Relaxed structures: IrCu7

One point defect at a time was put into IrCu7: Ir vacancy; Cu-on-Ir antisite; C interstitial. The perfect cell has 32 atoms. Its lattice was held, and the atoms relaxed.

A neutral Ir vacancy in IrCu7 (Fm-3m), 32-atom cell, relaxed in r2SCAN:
{"group": "Pm-3m", "cell": {"a": 7.249}, "sites": [["Cu", "1b", 0.5, 0.5, 0.5], ["Cu", "3d", 0, 0, 0.5], ["Cu", "12i", 0, 0.2456, 0.2456], ["Cu", "12j", 0.2481, 0.2481, 0.5], ["Ir", "3c", 0, 0.5, 0.5]]}

A neutral Ir vacancy in IrCu7 (Fm-3m), 32-atom cell, relaxed in PBEsol:
{"group": "Pm-3m", "cell": {"a": 7.221}, "sites": [["Cu", "1b", 0.5, 0.5, 0.5], ["Cu", "3d", 0, 0, 0.5], ["Cu", "12i", 0, 0.2456, 0.2456], ["Cu", "12j", 0.2481, 0.2481, 0.5], ["Ir", "3c", 0, 0.5, 0.5]]}

A neutral Cu-on-Ir antisite in IrCu7 (Fm-3m), 32-atom cell, relaxed in r2SCAN:
{"group": "Pm-3m", "cell": {"a": 7.249}, "sites": [["Cu", "1a", 0, 0, 0], ["Cu", "1b", 0.5, 0.5, 0.5], ["Cu", "3d", 0, 0, 0.5], ["Cu", "12i", 0, 0.2476, 0.2476], ["Cu", "12j", 0.2493, 0.2493, 0.5], ["Ir", "3c", 0, 0.5, 0.5]]}

A neutral Cu-on-Ir antisite in IrCu7 (Fm-3m), 32-atom cell, relaxed in PBEsol:
{"group": "Pm-3m", "cell": {"a": 7.221}, "sites": [["Cu", "1a", 0, 0, 0], ["Cu", "1b", 0.5, 0.5, 0.5], ["Cu", "3d", 0, 0, 0.5], ["Cu", "12i", 0, 0.2477, 0.2477], ["Cu", "12j", 0.2493, 0.2493, 0.5], ["Ir", "3c", 0, 0.5, 0.5]]}

A neutral C interstitial in IrCu7 (Fm-3m), 32-atom cell, relaxed in r2SCAN:
{"group": "P4mm", "cell": {"a": 7.249, "c": 7.249}, "sites": [["C", "1b", 0.5, 0.5, 0.7522], ["Cu", "1a", 0, 0, 0.4991], ["Cu", "1b", 0.5, 0.5, 0.4864], ["Cu", "2c", 0, 0.5, 0.0034], ["Cu", "4d", 0.2468, 0.2468, 0.0051], ["Cu", "4d", 0.2471, 0.2471, 0.4967], ["Cu", "4e", 0, 0.2469, 0.749], ["Cu", "4e", 0, 0.2485, 0.2505], ["Cu", "4f", 0.233, 0.5, 0.7509], ["Cu", "4f", 0.2459, 0.5, 0.2487], ["Ir", "1a", 0, 0, 0.9995], ["Ir", "1b", 0.5, 0.5, 0.01], ["Ir", "2c", 0, 0.5, 0.4963]]}

A neutral C interstitial in IrCu7 (Fm-3m), 32-atom cell, relaxed in PBEsol:
{"group": "P4mm", "cell": {"a": 7.221, "c": 7.221}, "sites": [["C", "1b", 0.5, 0.5, 0.7512], ["Cu", "1a", 0, 0, 0.4992], ["Cu", "1b", 0.5, 0.5, 0.4863], ["Cu", "2c", 0, 0.5, 0.0032], ["Cu", "4d", 0.247, 0.247, 0.0047], ["Cu", "4d", 0.2475, 0.2475, 0.4972], ["Cu", "4e", 0, 0.247, 0.749], ["Cu", "4e", 0, 0.2485, 0.2505], ["Cu", "4f", 0.2337, 0.5, 0.7508], ["Cu", "4f", 0.2459, 0.5, 0.2488], ["Ir", "1a", 0, 0, 0.9995], ["Ir", "1b", 0.5, 0.5, 0.0103], ["Ir", "2c", 0, 0.5, 0.4965]]}
